Relaxed structures: Ca2La4Pd3Pt3

In Ca2La4Pd3Pt3, every Ca atom was replaced by Li, Sr or Y. Each began in the structure of Ca2La4Pd3Pt3, and the atoms and the lattice relaxed within its symmetry.

Li2La4Pd3Pt3 (I4/mmm), relaxed in PBEsol:
{"group": "I4/mmm", "cell": {"a": 4.948, "c": 19.96}, "sites": [["La", "8g", 0, 0.5, 0.0952], ["Li", "4d", 0, 0.5, 0.25], ["Pd", "2b", 0, 0, 0.5], ["Pd", "4e", 0, 0, 0.1846], ["Pt", "2a", 0, 0, 0], ["Pt", "4e", 0, 0, 0.3214]]}

Sr2La4Pd3Pt3 (I4/mmm), relaxed in PBEsol:
{"group": "I4/mmm", "cell": {"a": 5.142, "c": 21.742}, "sites": [["La", "8g", 0, 0.5, 0.083], ["Pd", "2b", 0, 0, 0.5], ["Pd", "4e", 0, 0, 0.1548], ["Pt", "2a", 0, 0, 0], ["Pt", "4e", 0, 0, 0.3457], ["Sr", "4d", 0, 0.5, 0.25]]}

Y2La4Pd3Pt3 (I4/mmm), relaxed in PBEsol:
{"group": "I4/mmm", "cell": {"a": 5.021, "c": 21.411}, "sites": [["La", "8g", 0, 0.5, 0.0856], ["Pd", "2b", 0, 0, 0.5], ["Pd", "4e", 0, 0, 0.1755], ["Pt", "2a", 0, 0, 0], ["Pt", "4e", 0, 0, 0.3253], ["Y", "4d", 0, 0.5, 0.25]]}

Y2La4Pd3Pt3 (I4/mmm), held on the lattice of Ca2La4Pd3Pt3, relaxed in r2SCAN:
{"group": "I4/mmm", "cell": {"a": 5.117, "c": 21.573}, "sites": [["La", "8g", 0, 0.5, 0.0857], ["Pd", "2b", 0, 0, 0.5], ["Pd", "4e", 0, 0, 0.1761], ["Pt", "2a", 0, 0, 0], ["Pt", "4e", 0, 0, 0.3252], ["Y", "4d", 0, 0.5, 0.25]]}

Y2La4Pd3Pt3 (I4/mmm), held on the lattice of Ca2La4Pd3Pt3, relaxed in PBEsol:
{"group": "I4/mmm", "cell": {"a": 5.055, "c": 21.337}, "sites": [["La", "8g", 0, 0.5, 0.0855], ["Pd", "2b", 0, 0, 0.5], ["Pd", "4e", 0, 0, 0.1756], ["Pt", "2a", 0, 0, 0], ["Pt", "4e", 0, 0, 0.3253], ["Y", "4d", 0, 0.5, 0.25]]}
